V5ZnC2 (Immm)

This crystal was modelled from V5AlC2 (Immm) by replacing Al by Zn.

Method
r2SCAN: meta-GGA DFT (our DFT code), gave the structure
HSE06: hybrid DFT (our DFT code), relaxed for itself
PBEsol: plane-wave DFT (our DFT code), relaxed for itself
PET-OMat-S: machine-learned potential, relaxed for itself

Computing times, on virtual CPUs of a shared AMD EPYC server
Method | k-points | One run
r2SCAN (our DFT code) | 12×12×12 | 1.7 min on 1 CPU
r2SCAN (VASP) | 12×12×12 | not given
PBEsol (our DFT code) | 12×12×12 | 75 s on 1 CPU
r2SCAN+rVV10 (our DFT code) | 12×12×12 | 67 s on 1 CPU
HSEsol (our DFT code) | 10×10×10 | 50 s on 12 CPUs
HSE06 (our DFT code) | 10×10×10 | 41 s on 12 CPUs
PET-OMat-S | n/a | under 1 s on 1 CPU
One run is the wall time to compute the 8-atom cell from scratch, at fixed geometry with those k-points, plus any analysis of its bands, orbitals and charges, which differs between methods.

The formation energy's elemental references include diamond-cubic C. HSE06 tends to make a metal's bands too wide and its moments too large, so a GGA is often nearer to measurement. The density of states is a broadened average over interpolated bands, and can be 20% or more from the value at the Fermi level itself.

Structure
data_V5ZnC2
_symmetry_space_group_name_H-M 'Immm'
_symmetry_Int_Tables_number 71
_cell_length_a 3.077
_cell_length_b 5.353
_cell_length_c 10.953
_cell_angle_alpha 90
_cell_angle_beta 90
_cell_angle_gamma 90
loop_
_atom_site_label
_atom_site_fract_x
_atom_site_fract_y
_atom_site_fract_z
C1 0 0 0.1954
Zn1 0 0.5 0
V1 0 0 0
V2 0 0.255 0.347

Properties
Formation energy (eV/atom): r2SCAN gives −0.416, HSE06 gives −0.456, PBEsol gives −0.370, PET-OMat-S gives −0.326
Volume per atom (Å³): r2SCAN gives 11.28, HSE06 gives 11.13, PBEsol gives 11.07, PET-OMat-S gives 11.47
Bulk modulus (GPa): PBEsol gives 226, PET-OMat-S gives 197
Density of states at E_F (states/eV per atom): r2SCAN gives 0.47, HSE06 gives 0.35, PBEsol gives 0.56
Shear modulus (GPa): PBEsol gives 100, PET-OMat-S gives 89
Debye temperature from elasticity (K): PBEsol gives 589, PET-OMat-S gives 558
Highest phonon at Γ (cm⁻¹): PBEsol gives 667, PET-OMat-S gives 627

It has no band gap in r2SCAN, and the states at the Fermi level are mainly V d. It has none in HSEsol or HSE06 either.

Stability
At 0 K, PBEsol finds no imaginary vibration at the zone centre.